Relaxed structures: As2O3

In As2O3, every As atom was replaced by P, Sb or Bi. Each began in the structure of As2O3, and the atoms and the lattice relaxed within its symmetry.

As2O3 (Fdd2), relaxed in PBEsol (our DFT code):
{"group": "Fdd2", "cell": {"a": 4.783, "b": 16.993, "c": 9.08}, "sites": [["As", "16b", 0.0394, 0.3202, 0.5007], ["O", "8a", 0, 0, 0.3494], ["O", "16b", 0.0775, 0.397, 0.6373]]}

As2O3 (Fdd2), relaxed in optB88-vdW (VASP):
{"group": "Fdd2", "cell": {"a": 4.752, "b": 17.036, "c": 8.646}, "sites": [["As", "16b", 0.0282, 0.317, 0.5033], ["O", "8a", 0, 0, 0.3663], ["O", "16b", 0.0691, 0.4042, 0.6262]]}

Sb2O3 (Fdd2), unstable to distortion according to a learned potential, relaxed in PBEsol (our DFT code):
{"group": "Fdd2", "cell": {"a": 4.898, "b": 18.848, "c": 10.206}, "sites": [["O", "8a", 0, 0, 0.3377], ["O", "16b", 0.0668, 0.3917, 0.6423], ["Sb", "16b", 0.0172, 0.3209, 0.5015]]}

Sb2O3 (Fdd2), unstable to distortion according to a learned potential, relaxed in LDA (CP2K):
{"group": "Fdd2", "cell": {"a": 4.582, "b": 18.842, "c": 10.014}, "sites": [["O", "8a", 0, 0, 0.347], ["O", "16b", 0.0769, 0.3972, 0.636], ["Sb", "16b", 0.0039, 0.3205, 0.5031]]}

Bi2O3 (Fdd2), unstable to distortion according to a learned potential, relaxed in PBEsol (our DFT code):
{"group": "Fdd2", "cell": {"a": 3.59, "b": 22.124, "c": 11.928}, "sites": [["Bi", "16b", 0.0909, 0.171, 0.0122], ["O", "8a", 0, 0, 0.282], ["O", "16b", 0.0713, 0.3773, 0.6595]]}

Bi2O3 (Fdd2), unstable to distortion according to a learned potential, relaxed in optB88-vdW (VASP):
{"group": "Fdd2", "cell": {"a": 3.585, "b": 22.461, "c": 11.955}, "sites": [["Bi", "16b", 0.1085, 0.1715, 0.012], ["O", "8a", 0, 0, 0.2804], ["O", "16b", 0.0648, 0.3769, 0.6604]]}

Bi2O3 (Fdd2), unstable to distortion according to a learned potential, relaxed in LDA (CP2K):
{"group": "Fdd2", "cell": {"a": 3.522, "b": 22.265, "c": 11.796}, "sites": [["Bi", "16b", 0.1125, 0.1717, 0.0124], ["O", "8a", 0, 0, 0.2798], ["O", "16b", 0.0628, 0.3773, 0.6604]]}
